Relaxed structures: TiO2

In TiO2, every Ti atom was replaced by Zr or Hf. Each began in the structure of TiO2, and the atoms and the lattice relaxed within its symmetry.

TiO2 (P3121), relaxed in AM05+U (VASP):
{"group": "P3_121", "cell": {"a": 5.783, "c": 6.347}, "sites": [["O", "6c", 0.2113, 0.7846, 0.4985], ["Ti", "3a", 0, 0.4989, "2/3"]]}

ZrO2 (P3121), relaxed in PBEsol (Quantum ESPRESSO):
{"group": "P3_121", "cell": {"a": 6.187, "c": 6.787}, "sites": [["O", "6c", 0.2111, 0.7814, 0.4972], ["Zr", "3a", 0, 0.4979, "2/3"]]}

ZrO2 (P3121), relaxed in AM05+U (VASP):
{"group": "P3_121", "cell": {"a": 6.202, "c": 6.802}, "sites": [["O", "6c", 0.213, 0.7826, 0.4984], ["Zr", "3a", 0, 0.4987, "2/3"]]}

HfO2 (P3121), relaxed in PBEsol (Quantum ESPRESSO):
{"group": "P3_121", "cell": {"a": 6.116, "c": 6.713}, "sites": [["Hf", "3a", 0, 0.4983, "2/3"], ["O", "6c", 0.2113, 0.7827, 0.4977]]}

HfO2 (P3121), relaxed in AM05+U (VASP):
{"group": "P3_121", "cell": {"a": 6.132, "c": 6.731}, "sites": [["Hf", "3a", 0, 0.4993, "2/3"], ["O", "6c", 0.2135, 0.7841, 0.4991]]}

ZrO2 (P3121), held on the lattice of TiO2, relaxed in PBEsol (Quantum ESPRESSO):
{"group": "P3_121", "cell": {"a": 5.699, "c": 6.26}, "sites": [["O", "6c", 0.097, 0.6891, 0.4275], ["Zr", "3a", 0, 0.438, "2/3"]]}

ZrO2 (P3121), held on the lattice of TiO2, relaxed in AM05+U (VASP):
{"group": "P3_121", "cell": {"a": 5.783, "c": 6.347}, "sites": [["O", "6c", 0.11, 0.6982, 0.4336], ["Zr", "3a", 0, 0.4448, "2/3"]]}
